Crystal record: LuScSi2 (Amm2)

This crystal was derived from YSi (Cmcm) by replacing 50% of the Y by Lu in an ordered pattern, then replacing Y by Sc.

Method
r2SCAN: meta-GGA DFT (our DFT code), gave the structure
HSE06: hybrid DFT (our DFT code), relaxed for itself
PBEsol: plane-wave DFT (our DFT code), relaxed for itself
PET-OMat-S: machine-learned potential, relaxed for itself

Computing times, on virtual CPUs of a shared AMD EPYC server
Method | k-points | One run
r2SCAN (our DFT code) | 10×10×10 | 75 s on 1 CPU
PBEsol (our DFT code) | 10×10×10 | 39 s on 1 CPU
MS-B86bl (VASP) | 10×10×10 | not given
r2SCAN+D3(BJ) (our DFT code) | 10×10×10 | 50 s on 1 CPU
HSEsol (our DFT code) | 8×8×8 | 45 s on 4 CPUs
HSE06 (our DFT code) | 8×8×8 | 48 s on 4 CPUs
PET-OMat-S | n/a | under 1 s on 1 CPU
One run is the wall time to compute the 4-atom cell from scratch, at fixed geometry with those k-points, plus any analysis of its bands, orbitals and charges, which differs between methods.

The Fermi velocity is from interpolated bands, which at times puts it 10 to 20% too low. HSE06 tends to make a metal's bands too wide and its moments too large, so a GGA is often nearer to measurement. The density of states is a broadened average over interpolated bands, and can be 20% or more from the value at the Fermi level itself.

Structure
The crystal is orthorhombic (Amm2). Its primitive cell in extended XYZ format, in Å:
4
Lattice="0 0 -3.7041 -2.0352 5.0353 0 2.0352 5.0353 0" pbc="T T T"
Si 0 4.229 -2.778
Si 0 5.829 -0.926
Lu 0 1.414 -2.778
Sc 0 8.67 -0.926

Properties
Property | r2SCAN | HSE06 | PBEsol | PET-OMat-S
Formation energy (eV/atom) | −0.869 | −0.866 | −0.881 | −0.799
Volume per atom (Å³) | 18.98 | 19.06 | 18.52 | 19.25
Bulk modulus (GPa) | 104 | 104 | 105 | 99
Density of states at E_F (states/eV per atom) | 0.46 | 0.40 | 0.49 | n/a
Shear modulus (GPa) | 74 | 76 | 72 | 64
Debye temperature from elasticity (K) | 431 | 437 | 425 | 405
Highest phonon at Γ (cm⁻¹) | n/a | 385 | 386 | 367
Mean Fermi velocity (10⁵ m/s) | 5.0 | 5.8 | 4.6 | n/a

It has no band gap in r2SCAN, and the states at the Fermi level are mainly Sc d and Lu d. It has none in HSEsol or HSE06 either. Local-orbital optB88-vdW in the program CP2K has no result, as it failed a test of convergence.

Stability
At 0 K, PBEsol finds no imaginary vibration at the zone centre.